Relaxed structures: GaAlO3

In GaAlO3, every Ga atom was replaced by Sc, Y, In or Bi. Each began in the structure of GaAlO3, and the atoms and the lattice relaxed within its symmetry.

YAlO3 (Cm), relaxed in PBEsol (VASP):
{"group": "Cm", "cell": {"a": 11.989, "b": 3.444, "c": 7.025, "beta": 121.23}, "sites": [["Al", "2a", 0.3408, 0, 0.8296], ["Al", "2a", 0.4303, 0.5, 0.1965], ["O", "2a", 0.1529, 0, 0.1133], ["O", "2a", 0.1831, 0, 0.5611], ["O", "2a", 0.3036, 0.5, 0.9013], ["O", "2a", 0.3978, 0.5, 0.4054], ["O", "2a", 0.46, 0, 0.7575], ["O", "2a", 0.4681, 0, 0.1584], ["Y", "2a", 0.0646, 0, 0.7481], ["Y", "2a", 0.1988, 0.5, 0.3287]]}

BiAlO3 (Cm), relaxed in PBEsol (VASP):
{"group": "Cm", "cell": {"a": 11.752, "b": 3.535, "c": 7.45, "beta": 123.57}, "sites": [["Al", "2a", 0.3372, 0, 0.8417], ["Al", "2a", 0.4723, 0.5, 0.7078], ["Bi", "2a", 0.0563, 0, 0.3611], ["Bi", "2a", 0.2128, 0.5, 0.0689], ["O", "2a", 0.1259, 0, 0.1303], ["O", "2a", 0.1588, 0, 0.7833], ["O", "2a", 0.3244, 0.5, 0.7504], ["O", "2a", 0.3959, 0.5, 0.424], ["O", "2a", 0.4357, 0, 0.1436], ["O", "2a", 0.4806, 0, 0.7889]]}
